Relaxed structures: InGaO3

Films of InGaO3 with (100) faces were cut to different thicknesses. Each has the bulk's composition, and bare surfaces. Indices refer to the conventional cell of the ordered crystal (C2/m). The in-plane lattice was held at the bulk's, and all atoms relaxed.

The (100) surface of InGaO3 (C2/m), 6.4 Å film, relaxed in PBEsol (VASP):
10
Lattice="3.2327 0 0 0 6.0201 0 0 0 17.358" pbc="T T F"
O 1.616 1.471 6.535
O 1.616 4.197 6.535
In 0 2.834 6.878
Ga 1.616 5.844 7.378
O 0 5.844 8.341
O 0 2.834 9.017
Ga 1.616 2.834 9.98
In 0 5.844 10.48
O 1.616 1.187 10.823
O 1.616 4.481 10.823

The (100) surface of InGaO3 (C2/m), 19.1 Å film, relaxed in PBEsol (VASP):
30
Lattice="3.2327 0 0 0 6.0201 0 0 0 30.0841" pbc="T T F"
O 1.616 4.208 6.53
O 1.616 1.454 6.56
In 0 2.836 6.83
Ga 1.616 5.834 7.437
O 0 5.814 8.409
O 0 2.86 8.957
Ga 1.616 2.784 9.89
In 0 5.85 10.59
O 1.616 1.173 10.742
O 1.616 4.374 10.862
O 0 5.631 12.854
O 0 2.791 12.996
In 1.616 4.15 13.108
Ga 0 1.183 13.87
O 1.616 1.099 14.818
O 1.616 4.215 15.266
Ga 0 4.132 16.214
In 1.616 1.164 16.976
O 0 2.523 17.088
O 0 5.704 17.23
O 1.616 0.941 19.222
O 1.616 4.142 19.342
In 0 5.485 19.494
Ga 1.616 2.531 20.194
O 0 2.455 21.128
O 0 5.521 21.675
Ga 1.616 5.501 22.647
In 0 2.479 23.254
O 1.616 3.861 23.524
O 1.616 1.106 23.555
